Sr2MnF6 (Cmce)

Sr2MnF6 was derived from Sr2CuF6 (Cmce) by replacing Cu by Mn.

Method
Structure relaxed by PBEsol in the program GPAW. Also run on that structure: G0W0@r2SCAN (VASP). Relaxed separately: the machine-learned potential SevenNet-0.

Computing times, on virtual CPUs of a shared Intel Xeon server
Method | k-points | One run
PBEsol (GPAW) | 4×4×4 | 3.4 min on 8 CPUs
HSE06 (VASP) | 2×2×2 | not given
G0W0@r2SCAN (VASP) | 2×2×2 | not given
SevenNet-0 | n/a | under 1 s on 1 CPU
PBEsol+DMFT (w2dynamics) | 6×6×6 | not given
One run is the wall time to compute the 18-atom cell from scratch, at fixed geometry with those k-points, plus any analysis of its bands, orbitals and charges, which differs between methods. DMFT's k-points and times are for primitive cells, which can have fewer atoms, and one run covers its bands and all the iterations of its loop.

A machine-learned potential finds that this structure, once disturbed, distorts and gains at least 10 meV per atom. The G0W0@r2SCAN gap is rough, as its basis and k-mesh aren't fully converged. The formation energy's elemental references include antiferromagnetic fcc Mn. Bulk Sr2MnF6 was computed with parallel spins. At its relaxed geometry under PBEsol, one antiparallel start ends within 15 meV per magnetic atom, so the true order is left open.

Structure
{"space_group": "Cmce (No. 64)", "abc_angstrom": [16.831, 5.667, 5.666], "angles": [90, 90, 90], "sites": [["F", "8e", 0.25, 0.2456, 0.25], ["F", "16g", 0.0802, 0.3063, 0.3056], ["Mn", "4a", 0, 0, 0], ["Sr", "8d", 0.3365, 0, 0]]}

Properties
Property | Method and value
Band gap (eV) | PBEsol gives 1.96, G0W0@r2SCAN gives 6.57
Formation energy (eV/atom) | PBEsol gives −3.320
Spin moment per atom (μB) | PBEsol gives 0.56
Volume per atom (Å³) | PBEsol gives 15.01, SevenNet-0 gives 15.83

In PBEsol the valence edge is mainly Mn d; the conduction edge is mainly Mn d. Dynamical mean-field theory (PBEsol+DMFT in w2dynamics; U = 6.8 eV and J = 0.76 eV on Mn d; a static U of 12 eV on F p) describes the paramagnet at 600 K. Such results depend on U and J, and a gap is typically 0.6 eV off. The paramagnet is an insulator, whose states are 77% Mn d just below the gap and 65% just above. It has a gap of about 6.7 eV and unscreened d moments of up to 4.9 μB.

Stability
At 0 K, SevenNet-0 finds it unstable, with imaginary vibration at the zone centre (down to 86i cm⁻¹).